Relaxed structures: HfO2

Films of HfO2 with (001) faces were cut to different thicknesses. Each has the bulk's composition, and bare surfaces. The in-plane lattice was held at the bulk's, and all atoms relaxed.

The (001) surface of HfO2 (Pbca), 5.1 Å film, relaxed in r2SCAN:
12
Lattice="5.1696 0 0 0 5.2871 0 0 0 17.3821" pbc="T T F"
O 1.021 0.766 6.586
O 1.564 3.409 6.586
Hf 2.195 1.902 7.642
Hf 0.39 4.546 7.642
O 3.808 0.501 8.232
O 3.946 3.144 8.232
O 1.224 0.501 9.15
O 1.361 3.144 9.15
Hf 4.779 1.902 9.74
Hf 2.975 4.546 9.74
O 3.606 0.766 10.796
O 4.148 3.409 10.796

The (001) surface of HfO2 (Pbca), 5.1 Å film, relaxed in PBEsol:
12
Lattice="5.1557 0 0 0 5.2714 0 0 0 17.3821" pbc="T T F"
O 1.016 0.762 6.591
O 1.561 3.398 6.591
Hf 2.185 1.892 7.654
Hf 0.393 4.528 7.654
O 3.802 0.505 8.228
O 3.931 3.14 8.228
O 1.224 0.505 9.154
O 1.353 3.14 9.154
Hf 4.763 1.892 9.728
Hf 2.971 4.528 9.728
O 3.594 0.762 10.792
O 4.139 3.398 10.792

The (001) surface of HfO2 (Pbca), 10.1 Å film, relaxed in r2SCAN:
24
Lattice="5.1696 0 0 0 5.2871 0 0 0 22.4343" pbc="T T F"
O 1.644 0.099 6.588
O 0.941 2.742 6.588
Hf 2.218 1.687 7.616
Hf 0.367 4.33 7.616
O 3.938 0.338 8.371
O 3.817 2.982 8.371
O 1.259 0.517 9.056
O 1.326 3.161 9.056
Hf 4.901 1.781 9.818
Hf 2.853 4.424 9.818
O 3.428 0.887 10.851
O 4.326 3.531 10.851
O 0.843 1.757 11.583
O 1.741 4.4 11.583
Hf 2.316 0.863 12.617
Hf 0.268 3.506 12.617
O 3.843 2.126 13.379
O 3.911 4.77 13.379
O 1.353 2.305 14.063
O 1.232 4.949 14.063
Hf 4.803 0.957 14.819
Hf 2.952 3.6 14.819
O 4.228 2.545 15.846
O 3.526 5.189 15.846

The (001) surface of HfO2 (Pbca), 10.1 Å film, relaxed in PBEsol:
24
Lattice="5.1557 0 0 0 5.2714 0 0 0 22.4343" pbc="T T F"
O 1.64 0.108 6.603
O 0.937 2.744 6.603
Hf 2.209 1.693 7.638
Hf 0.369 4.329 7.638
O 3.928 0.353 8.377
O 3.806 2.989 8.377
O 1.253 0.515 9.071
O 1.325 3.15 9.071
Hf 4.882 1.78 9.818
Hf 2.852 4.416 9.818
O 3.409 0.895 10.852
O 4.325 3.531 10.852
O 0.831 1.741 11.582
O 1.747 4.376 11.582
Hf 2.304 0.856 12.616
Hf 0.274 3.491 12.616
O 3.831 2.121 13.363
O 3.903 4.757 13.363
O 1.35 2.283 14.057
O 1.228 4.918 14.057
Hf 4.787 0.943 14.797
Hf 2.947 3.578 14.797
O 4.218 2.528 15.832
O 3.515 5.163 15.832

The (001) surface of HfO2 (Pbca), 15.2 Å film, relaxed in r2SCAN:
36
Lattice="5.1696 0 0 0 5.2871 0 0 0 27.4866" pbc="T T F"
O 1.651 0.207 6.58
O 0.933 2.851 6.58
Hf 2.221 1.801 7.604
Hf 0.364 4.444 7.604
O 3.941 0.455 8.37
O 3.813 3.098 8.37
O 1.265 0.633 9.044
O 1.32 3.277 9.044
Hf 4.912 1.893 9.813
Hf 2.843 4.537 9.813
O 3.448 0.992 10.859
O 4.307 3.635 10.859
O 0.856 1.871 11.564
O 1.729 4.514 11.564
Hf 2.357 0.947 12.613
Hf 0.227 3.591 12.613
O 3.855 2.301 13.467
O 3.9 4.944 13.467
O 1.27 2.301 14.02
O 1.315 4.944 14.02
Hf 4.942 0.947 14.874
Hf 2.812 3.591 14.874
O 3.44 1.871 15.923
O 4.314 4.514 15.923
O 0.863 0.992 16.627
O 1.722 3.635 16.627
Hf 2.327 1.893 17.674
Hf 0.258 4.537 17.674
O 3.85 0.633 18.443
O 3.905 3.277 18.443
O 1.356 0.455 19.117
O 1.228 3.098 19.117
Hf 4.806 1.801 19.882
Hf 2.949 4.444 19.882
O 4.236 0.207 20.906
O 3.518 2.851 20.906

The (001) surface of HfO2 (Pbca), 15.2 Å film, relaxed in PBEsol:
36
Lattice="5.1557 0 0 0 5.2714 0 0 0 27.4866" pbc="T T F"
O 1.647 0.214 6.603
O 0.93 2.85 6.603
Hf 2.211 1.804 7.635
Hf 0.366 4.44 7.635
O 3.931 0.466 8.384
O 3.803 3.101 8.384
O 1.259 0.627 9.067
O 1.319 3.263 9.067
Hf 4.893 1.889 9.822
Hf 2.841 4.525 9.822
O 3.429 0.995 10.869
O 4.305 3.631 10.869
O 0.845 1.852 11.572
O 1.733 4.487 11.572
Hf 2.345 0.938 12.621
Hf 0.233 3.574 12.621
O 3.846 2.281 13.465
O 3.888 4.917 13.465
O 1.268 2.281 14.022
O 1.31 4.917 14.022
Hf 4.923 0.938 14.866
Hf 2.811 3.574 14.866
O 3.423 1.852 15.915
O 4.311 4.487 15.915
O 0.851 0.995 16.618
O 1.727 3.631 16.618
Hf 2.315 1.889 17.664
Hf 0.263 4.525 17.664
O 3.837 0.627 18.419
O 3.896 3.263 18.419
O 1.353 0.466 19.102
O 1.225 3.101 19.102
Hf 4.789 1.804 19.852
Hf 2.944 4.44 19.852
O 4.225 0.214 20.883
O 3.508 2.85 20.883
